Relaxed structures: In5Ga2AsSb6

In In5Ga2AsSb6, every As atom was replaced by N or P. Each began in the structure of In5Ga2AsSb6, and the atoms and the lattice relaxed within its symmetry.

In5Ga2AsSb6 (R3m), relaxed in PBEsol (VASP):
{"group": "R3m", "cell": {"a": 4.488, "c": 76.977}, "sites": [["As", "3a", 0, 0, 0.3181], ["Ga", "3a", 0, 0, 0.2861], ["Ga", "3a", 0, 0, 0.5746], ["In", "3a", 0, 0, 0.1444], ["In", "3a", 0, 0, 0.4279], ["In", "3a", 0, 0, 0.7115], ["In", "3a", 0, 0, 0.8608], ["In", "3a", 0, 0, 0.9949], ["Sb", "3a", 0, 0, 0.0317], ["Sb", "3a", 0, 0, 0.1809], ["Sb", "3a", 0, 0, 0.4645], ["Sb", "3a", 0, 0, 0.6091], ["Sb", "3a", 0, 0, 0.7481], ["Sb", "3a", 0, 0, 0.8974]]}

In5Ga2NSb6 (R3m), unstable to distortion according to a learned potential, relaxed in PBEsol (VASP):
{"group": "R3m", "cell": {"a": 4.385, "c": 75.762}, "sites": [["Ga", "3a", 0, 0, 0.4219], ["Ga", "3a", 0, 0, 0.708], ["In", "3a", 0, 0, 0.0104], ["In", "3a", 0, 0, 0.1371], ["In", "3a", 0, 0, 0.2917], ["In", "3a", 0, 0, 0.5735], ["In", "3a", 0, 0, 0.8553], ["N", "3a", 0, 0, 0.6827], ["Sb", "3a", 0, 0, 0.1001], ["Sb", "3a", 0, 0, 0.2546], ["Sb", "3a", 0, 0, 0.3872], ["Sb", "3a", 0, 0, 0.5365], ["Sb", "3a", 0, 0, 0.8184], ["Sb", "3a", 0, 0, 0.9727]]}

In5Ga2PSb6 (R3m), relaxed in r2SCAN (VASP):
{"group": "R3m", "cell": {"a": 4.486, "c": 77.085}, "sites": [["Ga", "3a", 0, 0, 0.2872], ["Ga", "3a", 0, 0, 0.5753], ["In", "3a", 0, 0, 0.1444], ["In", "3a", 0, 0, 0.4276], ["In", "3a", 0, 0, 0.7109], ["In", "3a", 0, 0, 0.8612], ["In", "3a", 0, 0, 0.9939], ["P", "3a", 0, 0, 0.318], ["Sb", "3a", 0, 0, 0.0308], ["Sb", "3a", 0, 0, 0.181], ["Sb", "3a", 0, 0, 0.4643], ["Sb", "3a", 0, 0, 0.6098], ["Sb", "3a", 0, 0, 0.7475], ["Sb", "3a", 0, 0, 0.8979]]}

In5Ga2PSb6 (R3m), relaxed in PBEsol (VASP):
{"group": "R3m", "cell": {"a": 4.465, "c": 76.688}, "sites": [["Ga", "3a", 0, 0, 0.2872], ["Ga", "3a", 0, 0, 0.5753], ["In", "3a", 0, 0, 0.1444], ["In", "3a", 0, 0, 0.4276], ["In", "3a", 0, 0, 0.7108], ["In", "3a", 0, 0, 0.8612], ["In", "3a", 0, 0, 0.9939], ["P", "3a", 0, 0, 0.3181], ["Sb", "3a", 0, 0, 0.0308], ["Sb", "3a", 0, 0, 0.181], ["Sb", "3a", 0, 0, 0.4642], ["Sb", "3a", 0, 0, 0.6099], ["Sb", "3a", 0, 0, 0.7475], ["Sb", "3a", 0, 0, 0.8979]]}
